Relaxed structures: CsLiHgF6

In CsLiHgF6, every Hg atom was replaced by Zn or Cd. Each began in the structure of CsLiHgF6, and the atoms and the lattice relaxed within its symmetry.

CsLiZnF6 (P-31c), relaxed in PBEsol (Quantum ESPRESSO):
{"group": "P-31c", "cell": {"a": 5.228, "c": 12.244}, "sites": [["Cs", "2b", 0, 0, 0], ["F", "12i", 0.0151, 0.3894, 0.8385], ["Li", "2c", "1/3", "2/3", 0.25], ["Zn", "2d", "1/3", "2/3", 0.75]]}

CsLiCdF6 (P-31c), relaxed in PBEsol (Quantum ESPRESSO):
{"group": "P-31c", "cell": {"a": 5.408, "c": 12.797}, "sites": [["Cd", "2d", "1/3", "2/3", 0.75], ["Cs", "2b", 0, 0, 0], ["F", "12i", 0.0078, 0.389, 0.341], ["Li", "2c", "1/3", "2/3", 0.25]]}

CsLiZnF6 (P-31c), held on the lattice of CsLiHgF6, relaxed in r2SCAN (VASP):
{"group": "P-31c", "cell": {"a": 5.422, "c": 13.143}, "sites": [["Cs", "2b", 0, 0, 0], ["F", "12i", 0.0219, 0.4003, 0.8323], ["Li", "2c", "1/3", "2/3", 0.25], ["Zn", "2d", "1/3", "2/3", 0.75]]}

CsLiZnF6 (P-31c), held on the lattice of CsLiHgF6, relaxed in PBEsol (Quantum ESPRESSO):
{"group": "P-31c", "cell": {"a": 5.459, "c": 12.939}, "sites": [["Cs", "2b", 0, 0, 0], ["F", "12i", 0.0246, 0.401, 0.8336], ["Li", "2c", "1/3", "2/3", 0.25], ["Zn", "2d", "1/3", "2/3", 0.75]]}
